Relaxed structures: FeCo2Ge

In FeCo2Ge, one Fe atom in 8 was replaced by Zr or Re. All runs used one cell of 32 atoms, in which the atoms and the lattice relaxed.

Zr substituting for Fe in FeCo2Ge (Fm-3m), 1 in 8, spin-polarized, relaxed in PBEsol:
{"group": "Fm-3m", "cell": {"a": 11.395}, "sites": [["Co", "32f", 0.1245, 0.1245, 0.3755], ["Co", "32f", 0.1296, 0.1296, 0.1296], ["Fe", "4b", 0, 0, 0.5], ["Fe", "24d", 0, 0.25, 0.25], ["Ge", "8c", 0.25, 0.25, 0.25], ["Ge", "24e", 0, 0, 0.2515], ["Zr", "4a", 0, 0, 0]]}

Re substituting for Fe in FeCo2Ge (Fm-3m), 1 in 8, spin-polarized, relaxed in PBEsol:
{"group": "Fm-3m", "cell": {"a": 11.351}, "sites": [["Co", "32f", 0.1242, 0.1242, 0.3758], ["Co", "32f", 0.1278, 0.1278, 0.1278], ["Fe", "4b", 0, 0, 0.5], ["Fe", "24d", 0, 0.25, 0.25], ["Ge", "8c", 0.25, 0.25, 0.25], ["Ge", "24e", 0, 0, 0.2487], ["Re", "4a", 0, 0, 0]]}
